Crystal record: Pd4CuAl3 (P4/mmm)

The starting structure is a calculated one from the Alexandria database (agm005939338).

How was it computed?
The geometry is from r2SCAN (our DFT code, 500 eV cutoff) under symmetry constraints. Values from PBEsol (our DFT code) and the machine-learned potential PET-OMAD-S follow a separate relaxation.

Computing times, on virtual CPUs of a shared AMD EPYC server
Method | k-points | One run
r2SCAN (our DFT code) | 12×12×3 | 42 s on 1 CPU
r2SCAN (VASP) | 12×12×3 | not given
PBEsol (our DFT code) | 12×12×3 | 28 s on 1 CPU
SCAN+rVV10 (VASP) | 12×12×3 | not given
r2SCAN+SOC (our DFT code) | 12×12×3 | 73 s on 1 CPU
HSE06 (our DFT code) | 11×11×3 | 36 s on 6 CPUs
PET-OMAD-S | n/a | under 1 s on 1 CPU
One run is the wall time to compute the 8-atom cell from scratch, at fixed geometry with those k-points, plus any analysis of its bands, orbitals and charges, which differs between methods.

The density of states is a broadened average over interpolated bands, and can be 20% or more from the value at the Fermi level itself.

Where are the atoms?
{"space_group": "P4/mmm (No. 123)", "abc_angstrom": [3.026, 3.026, 12.148], "angles": [90, 90, 90], "sites": [["Al", "1d", 0.5, 0.5, 0.5], ["Al", "2h", 0.5, 0.5, 0.2429], ["Cu", "1c", 0.5, 0.5, 0], ["Pd", "2g", 0, 0, 0.1258], ["Pd", "2g", 0, 0, 0.3729]]}

What does the calculation predict?
Property | r2SCAN | PBEsol | PET-OMAD-S
Formation energy (eV/atom) | −0.761 | −0.755 | −0.750
Volume per atom (Å³) | 13.90 | 13.75 | 13.75
Bulk modulus (GPa) | n/a | 174 | 158
Density of states at E_F (states/eV per atom) | 0.29 | 0.32 | n/a
Shear modulus (GPa) | n/a | 49 | 37
Debye temperature from elasticity (K) | n/a | 336 | 291
Highest phonon at Γ (cm⁻¹) | n/a | 319 | 322

It has no band gap in r2SCAN. It has none in HSE06 either. With 16×16×4 k-points in place of 12×12×3, r2SCAN gives a density of states at E_F of 0.32 states/eV per atom. The force field EAM has no result, as it relaxes the parent to another structure.

What is known of its stability?
At 0 K, PBEsol finds no imaginary vibration at the zone centre.